Relaxed structures: YCoGa5

Biaxial strain was applied to YCoGa5 in the (001) plane. Positive strain is tensile. Indices refer to the conventional cell of the ordered crystal (P4/mmm). The atoms and the rest of the lattice relaxed, so that the only stress is the imposed one.

YCoGa5 (P4/mmm), +1.5% biaxial strain in the (001) plane, relaxed in PBE (VASP):
{"group": "P4/mmm", "cell": {"a": 4.291, "c": 6.776}, "sites": [["Co", "1b", 0, 0, 0.5], ["Ga", "1c", 0.5, 0.5, 0], ["Ga", "4i", 0, 0.5, 0.3109], ["Y", "1a", 0, 0, 0]]}

YCoGa5 (P4/mmm), +3% biaxial strain in the (001) plane, relaxed in PBE (VASP):
{"group": "P4/mmm", "cell": {"a": 4.354, "c": 6.718}, "sites": [["Co", "1b", 0, 0, 0.5], ["Ga", "1c", 0.5, 0.5, 0], ["Ga", "4i", 0, 0.5, 0.3104], ["Y", "1a", 0, 0, 0]]}

YCoGa5 (P4/mmm), +4.5% biaxial strain in the (001) plane, relaxed in PBE (VASP):
{"group": "P4/mmm", "cell": {"a": 4.418, "c": 6.661}, "sites": [["Co", "1b", 0, 0, 0.5], ["Ga", "1c", 0.5, 0.5, 0], ["Ga", "4i", 0, 0.5, 0.3097], ["Y", "1a", 0, 0, 0]]}

YCoGa5 (P4/mmm), +4.5% biaxial strain in the (001) plane, other dimensions held, relaxed in PBE (VASP):
{"group": "P4/mmm", "cell": {"a": 4.418, "c": 6.834}, "sites": [["Co", "1b", 0, 0, 0.5], ["Ga", "1c", 0.5, 0.5, 0], ["Ga", "4i", 0, 0.5, 0.3118], ["Y", "1a", 0, 0, 0]]}
